Mn5Ga2Al (I4/mmm)

The starting structure is a calculated one from the Alexandria database (agm005963877).

We optimised the atoms and lattice with plane-wave PBEsol in VASP, keeping the symmetry. We then ran the hybrid HSE06 (our DFT code) on the result.

Computing times, on virtual CPUs of a shared AMD EPYC server
Method | k-points | One run
PBEsol (VASP) | 10×10×10 | not given
v2-sregTM (VASP) | 10×10×10 | not given
r2SCAN (our DFT code) | 10×10×10 | 87 s on 1 CPU
HSE06 (our DFT code) | 8×8×8 | 47 s on 16 CPUs
HISS (our DFT code) | 8×8×8 | 39 s on 16 CPUs
PBEsol+DMFT (w2dynamics) | 10×10×10 | not given
One run is the wall time to compute the 8-atom cell from scratch, at fixed geometry with those k-points, plus any analysis of its bands, orbitals and charges, which differs between methods. DMFT's k-points and times are for primitive cells, which can have fewer atoms, and one run covers its bands and all the iterations of its loop.

The formation energy's elemental references include antiferromagnetic fcc Mn. The anisotropy is the energy with the spins across an axis, as a mean over such directions, less that with them along it. Here that axis is the crystal's main axis of symmetry. It is the spin-orbit part alone, with no dipolar or shape energy, for a perfectly ordered crystal at 0 K, from the magnetic force theorem on a finer k-mesh than the one listed (in the first method, 17×17×17). In tests on 17 metals, PBEsol gave the measured sign for 16, but came within a factor of two for only 10. HSE06 tends to make a metal's bands too wide and its moments too large, so a GGA is often nearer to measurement. Bulk Mn5Ga2Al was computed with parallel spins. At its relaxed geometry under PBEsol, the lower of two antiparallel starts ends about 50 meV per magnetic atom lower, so the moment, gap and stability given are not the ground state's.

The crystal is tetragonal (I4/mmm). Its primitive cell in extended XYZ format, in Å:
8
Lattice="-3.7709 0 0 0 3.7709 0 1.8855 -1.8855 -6.8557" pbc="T T T"
Al -1.885 1.885 0
Mn 0 0 0
Mn -1.885 0 -5.193
Mn 0 1.885 -1.663
Mn 0 1.885 -5.193
Mn -1.885 0 -1.663
Ga -1.885 1.885 -3.435
Ga 0 0 -3.421

Property | PBEsol | HSE06
Formation energy (eV/atom) | −0.094 | n/a
Spin moment per atom (μB) | 1.19 | 2.05
Volume per atom (Å³) | 12.19 | n/a
Magnetocrystalline anisotropy (positive for an easy axis), in meV/atom | 0.170 | n/a

It has no band gap in PBEsol, and the states at the Fermi level are mainly Mn d. It has none in HSE06 or HISS either. The machine-learned potential MACE-MPA-0 disagrees on the volume per atom, giving 13.18 Å³. Dynamical mean-field theory (PBEsol+DMFT in w2dynamics; U = 6 eV and J = 0.76 eV on Mn d) describes the paramagnet at 600 K. Such results depend on U and J. The paramagnet is a bad metal, in which d electrons of Mn scatter too strongly to form quasiparticles, so it has no mass enhancement. It has unscreened d moments of up to 2.2 μB.

At 0 K, PBEsol in our DFT code finds no imaginary vibration at the zone centre.